Relaxed structures: Pb2SnSe3

Films of Pb2SnSe3 with (100) faces were cut to different thicknesses. Each has the bulk's composition, and bare surfaces. Indices refer to the conventional cell of the ordered crystal (Immm). On the cubic axes of the simpler crystal in which Sn and Pb aren't told apart, (100) is of the type {110}. The in-plane lattice was held at the bulk's, and all atoms relaxed.

Pb2SnSe3 (Immm), relaxed in r2SCAN:
{"group": "Immm", "cell": {"a": 4.331, "b": 6.13, "c": 13.004}, "sites": [["Pb", "4j", 0, 0.5, 0.1675], ["Se", "2c", 0, 0, 0.5], ["Se", "4i", 0, 0, 0.1618], ["Sn", "2b", 0, 0.5, 0.5]]}

Pb2SnSe3 (Immm), relaxed in PBEsol:
{"group": "Immm", "cell": {"a": 4.274, "b": 6.051, "c": 12.84}, "sites": [["Pb", "4j", 0, 0.5, 0.1679], ["Se", "2c", 0, 0, 0.5], ["Se", "4i", 0, 0, 0.1615], ["Sn", "2b", 0, 0.5, 0.5]]}

The (100) surface of Pb2SnSe3 (Immm), 4.3 Å film, relaxed in r2SCAN:
12
Lattice="13.0034 0 0 0 6.1296 0 0 0 15.1369" pbc="T T F"
Pb 4.31 0 6.521
Pb 8.693 0 6.521
Sn 0 0 6.571
Se 0 3.065 6.835
Se 4.409 3.065 6.809
Se 8.594 3.065 6.809
Se 2.092 0 8.328
Se 6.502 0 8.302
Se 10.911 0 8.328
Pb 2.191 3.065 8.616
Sn 6.502 3.065 8.566
Pb 10.812 3.065 8.616

The (100) surface of Pb2SnSe3 (Immm), 4.3 Å film, relaxed in PBEsol:
12
Lattice="12.8401 0 0 0 6.0506 0 0 0 15.1369" pbc="T T F"
Sn 0 0 6.602
Pb 4.254 0 6.559
Pb 8.586 0 6.559
Se 0 3.025 6.789
Se 4.353 3.025 6.763
Se 8.487 3.025 6.763
Se 6.42 0 8.348
Se 2.067 0 8.374
Se 10.773 0 8.374
Sn 6.42 3.025 8.535
Pb 2.166 3.025 8.577
Pb 10.674 3.025 8.577

The (100) surface of Pb2SnSe3 (Immm), 6.4 Å film, relaxed in r2SCAN:
18
Lattice="13.0034 0 0 0 6.1296 0 0 0 17.2738" pbc="T T F"
Se 0 3.065 6.519
Sn 0 0 6.553
Pb 4.242 0 6.664
Pb 8.762 0 6.664
Se 4.547 3.065 6.681
Se 8.457 3.065 6.681
Se 1.976 0 8.637
Se 6.502 0 8.637
Se 11.028 0 8.637
Pb 2.08 3.065 8.637
Sn 6.502 3.065 8.637
Pb 10.923 3.065 8.637
Pb 4.242 0 10.61
Pb 8.762 0 10.61
Se 4.547 3.065 10.593
Se 8.457 3.065 10.593
Sn 0 0 10.721
Se 0 3.065 10.754

The (100) surface of Pb2SnSe3 (Immm), 6.4 Å film, relaxed in PBEsol:
18
Lattice="12.8401 0 0 0 6.0506 0 0 0 17.2738" pbc="T T F"
Sn 0 0 6.547
Se 0 3.025 6.524
Pb 4.169 0 6.689
Pb 8.671 0 6.689
Se 4.481 3.025 6.687
Se 8.359 3.025 6.687
Se 1.944 0 8.637
Se 6.42 0 8.637
Se 10.896 0 8.637
Pb 2.064 3.025 8.637
Sn 6.42 3.025 8.637
Pb 10.776 3.025 8.637
Pb 4.169 0 10.585
Pb 8.671 0 10.585
Se 4.481 3.025 10.586
Se 8.359 3.025 10.586
Sn 0 0 10.726
Se 0 3.025 10.749

The (100) surface of Pb2SnSe3 (Immm), 8.5 Å film, relaxed in r2SCAN:
24
Lattice="13.0034 0 0 0 6.1296 0 0 0 19.4107" pbc="T T F"
Pb 4.328 0 6.383
Pb 8.676 0 6.383
Sn 0 0 6.467
Se 0 3.065 6.615
Se 4.402 3.065 6.584
Se 8.601 3.065 6.584
Se 2.132 0 8.21
Se 6.502 0 8.23
Se 10.871 0 8.21
Sn 6.502 3.065 8.34
Pb 2.172 3.065 8.451
Pb 10.832 3.065 8.451
Pb 4.33 0 10.96
Pb 8.673 0 10.96
Sn 0 0 11.071
Se 0 3.065 11.18
Se 4.37 3.065 11.201
Se 8.634 3.065 11.201
Se 2.1 0 12.826
Se 6.502 0 12.796
Se 10.904 0 12.826
Sn 6.502 3.065 12.943
Pb 2.174 3.065 13.028
Pb 10.829 3.065 13.028

The (100) surface of Pb2SnSe3 (Immm), 8.5 Å film, relaxed in PBEsol:
24
Lattice="12.8401 0 0 0 6.0506 0 0 0 19.4107" pbc="T T F"
Pb 4.259 0 6.52
Pb 8.581 0 6.52
Sn 0 0 6.598
Se 0 3.025 6.614
Se 4.349 3.025 6.625
Se 8.491 3.025 6.625
Se 2.094 0 8.378
Se 6.42 0 8.362
Se 10.747 0 8.378
Sn 6.42 3.025 8.418
Pb 2.137 3.025 8.481
Pb 10.703 3.025 8.481
Pb 4.283 0 10.93
Pb 8.557 0 10.93
Sn 0 0 10.992
Se 0 3.025 11.048
Se 4.327 3.025 11.033
Se 8.514 3.025 11.033
Se 2.071 0 12.786
Se 6.42 0 12.797
Se 10.769 0 12.786
Sn 6.42 3.025 12.813
Pb 2.161 3.025 12.89
Pb 10.679 3.025 12.89

The (100) surface of Pb2SnSe3 (Immm), 10.7 Å film, relaxed in r2SCAN:
30
Lattice="13.0034 0 0 0 6.1296 0 0 0 21.5476" pbc="T T F"
Se 0 3.065 6.522
Sn 0 0 6.59
Pb 4.316 0 6.596
Pb 8.687 0 6.596
Se 4.464 3.065 6.614
Se 8.54 3.065 6.614
Se 2.072 0 8.5
Se 6.502 0 8.543
Se 10.931 0 8.5
Pb 2.149 3.065 8.504
Sn 6.502 3.065 8.519
Pb 10.854 3.065 8.504
Sn 0 0 10.774
Pb 4.313 0 10.774
Pb 8.69 0 10.774
Se 0 3.065 10.774
Se 4.39 3.065 10.774
Se 8.613 3.065 10.774
Se 2.072 0 13.047
Se 6.502 0 13.005
Se 10.931 0 13.047
Pb 2.149 3.065 13.043
Sn 6.502 3.065 13.029
Pb 10.854 3.065 13.043
Se 4.464 3.065 14.933
Se 8.54 3.065 14.933
Sn 0 0 14.957
Pb 4.316 0 14.952
Pb 8.687 0 14.952
Se 0 3.065 15.026

The (100) surface of Pb2SnSe3 (Immm), 10.7 Å film, relaxed in PBEsol:
30
Lattice="12.8401 0 0 0 6.0506 0 0 0 21.5476" pbc="T T F"
Sn 0 0 6.644
Se 0 3.025 6.557
Pb 4.26 0 6.651
Pb 8.58 0 6.651
Se 4.408 3.025 6.657
Se 8.432 3.025 6.657
Pb 2.127 3.025 8.541
Pb 10.713 3.025 8.541
Se 2.052 0 8.559
Se 6.42 0 8.591
Se 10.788 0 8.559
Sn 6.42 3.025 8.577
Sn 0 0 10.774
Pb 4.245 0 10.774
Pb 8.595 0 10.774
Se 0 3.025 10.774
Se 4.342 3.025 10.774
Se 8.498 3.025 10.774
Se 2.052 0 12.988
Se 6.42 0 12.957
Se 10.788 0 12.988
Pb 2.127 3.025 13.007
Sn 6.42 3.025 12.97
Pb 10.713 3.025 13.007
Sn 0 0 14.903
Pb 4.26 0 14.897
Pb 8.58 0 14.897
Se 4.408 3.025 14.891
Se 8.432 3.025 14.891
Se 0 3.025 14.991
